Crystal record: Y4HfZr3Sb4 (C2/m)

This crystal was modelled from YZrSb (I4/mmm) by replacing 25% of the Zr by Hf in an ordered pattern.

Method
We optimised the atoms and lattice with plane-wave r2SCAN in our DFT code, keeping the symmetry. For comparison we relaxed it with the hybrid HSE06 (our DFT code), PBEsol (our DFT code) and the machine-learned potential SevenNet-0.

Computing times, on virtual CPUs of a shared AMD EPYC server
Method | k-points | One run
r2SCAN (our DFT code) | 6×6×6 | 2.5 min on 2 CPUs
PBEsol (our DFT code) | 6×6×6 | 2.8 min on 1 CPU
r2SCAN+rVV10 (our DFT code) | 6×6×6 | 83 s on 2 CPUs
HSE06 (our DFT code) | 6×6×6 | 3.4 min on 16 CPUs
SevenNet-0 | n/a | under 1 s on 1 CPU
One run is the wall time to compute the 12-atom cell from scratch, at fixed geometry with those k-points, plus any analysis of its bands, orbitals and charges, which differs between methods.

HSE06 tends to make a metal's bands too wide and its moments too large, so a GGA is often nearer to measurement. The density of states is a broadened average over interpolated bands, and can be 20% or more from the value at the Fermi level itself.

Structure
The crystal is monoclinic (C2/m). Its primitive cell in POSCAR format:
Y4HfZr3Sb4
1.0
-4.2669 4.2798 0
-4.2671 -4.2799 0
2.1335 2.14 8.3135
Y Hf Zr Sb
4 1 3 4
Direct
0.0009 0.1756 0.3531
0.4991 0.6775 0.3531
0.4991 0.3244 0.6469
0.0009 0.8225 0.6469
0.75 0.25 0
0.25 0.75 0
0.25 0.25 0
0.75 0.75 0
0.9986 0.3665 0.7355
0.5014 0.8691 0.7355
0.5014 0.1335 0.2645
0.9986 0.6309 0.2645

Properties
Property | r2SCAN | HSE06 | PBEsol | SevenNet-0
Formation energy (eV/atom) | −0.928 | −0.936 | −0.871 | −0.810
Volume per atom (Å³) | 25.30 | 25.15 | 24.29 | 25.42
Bulk modulus (GPa) | n/a | n/a | 89 | 82
Density of states within 0.4 eV of E_F (states/eV per atom) | 0.90 | 0.77 | 0.89 | n/a
Shear modulus (GPa) | n/a | n/a | 45 | 25
Debye temperature from elasticity (K) | n/a | n/a | 284 | 216

It has no band gap in r2SCAN, and the states at the Fermi level are mainly Y d and Zr d. It has none in HSE06 either. GAM in the program VASP disagrees on the formation energy, giving −0.558 eV/atom.

Stability
At 0 K, r2SCAN finds a vibration that is very soft or unstable.